Re4Fe2PtPd3 (P4mm)

This crystal was derived from Mn4Fe2PtNi3 (P4mm; itself made from NiMn by substitution) by replacing Mn by Re, then replacing Ni by Pd.

Method
Structure relaxed by PBEsol in our DFT code. Also run on that structure: the hybrid HSE06 (our DFT code) and r2SCAN (GPAW). Relaxed separately: the machine-learned potential PET-OMat-S.

Computing times, on virtual CPUs of a shared AMD EPYC server
Method | k-points | One run
PBEsol (our DFT code) | 11×11×3 | 1.9 min on 1 CPU
r2SCAN (GPAW) | 11×11×3 | not given
r2SCAN-L (VASP) | 11×11×3 | not given
HSE06 (our DFT code) | 10×10×3 | 72 s on 16 CPUs
PET-OMat-S | n/a | under 1 s on 1 CPU
PBEsol+DMFT (w2dynamics) | 12×12×2 | not given
One run is the wall time to compute the 10-atom cell from scratch, at fixed geometry with those k-points, plus any analysis of its bands, orbitals and charges, which differs between methods. DMFT's k-points and times are for primitive cells, which can have fewer atoms, and one run covers its bands and all the iterations of its loop.

A machine-learned potential finds that this structure, once disturbed, distorts and gains at least 217 meV per atom. HSE06 tends to make a metal's bands too wide and its moments too large, so a GGA is often nearer to measurement. The density of states is a broadened average over interpolated bands, and can be 20% or more from the value at the Fermi level itself. Bulk Re4Fe2PtPd3 was computed with parallel spins. At its relaxed geometry under PBEsol, the lower of two antiparallel starts ends within 15 meV per magnetic atom, so the true order is left open.

Structure
The crystal is tetragonal (P4mm). Its primitive cell in POSCAR format:
Re4Fe2PtPd3
1.0
3.1889 0 0
0 3.1889 0
0 0 13.6949
Re Fe Pd Pt
4 2 3 1
Direct
0 0 0.0061
0 0 0.2098
0 0 0.4005
0 0 0.5838
0.5 0.5 0.2996
0.5 0.5 0.497
0.5 0.5 0.108
0.5 0.5 0.6902
0.5 0.5 0.9056
0 0 0.7994

Stability
At 0 K, PET-OMat-S finds it unstable against strain. In PBEsol it is unstable against its elements.

Properties
Property | PBEsol | HSE06 | PET-OMat-S | r2SCAN
Formation energy (eV/atom) | 0.285 | n/a | 0.272 | n/a
Spin moment per atom (μB) | 0.35 | 0.52 | n/a | 0.42
Volume per atom (Å³) | 13.93 | n/a | 14.48 | n/a
Density of states at E_F (states/eV per atom) | 0.99 | 0.57 | n/a | 0.84

It has no band gap in PBEsol, and the states at the Fermi level are mainly Re d and Fe d. It has none in HSE06 either. Dynamical mean-field theory (PBEsol+DMFT in w2dynamics; U = 6.6 eV and J = 0.82 eV on Fe d; U = 5.1 eV and J = 0.7 eV on Pd d) describes the paramagnet at 600 K. Such results depend on U and J. The paramagnet is a bad metal, in which d electrons of Fe scatter too strongly to form quasiparticles, so it has no mass enhancement. It has unscreened d moments of up to 1.5 μB.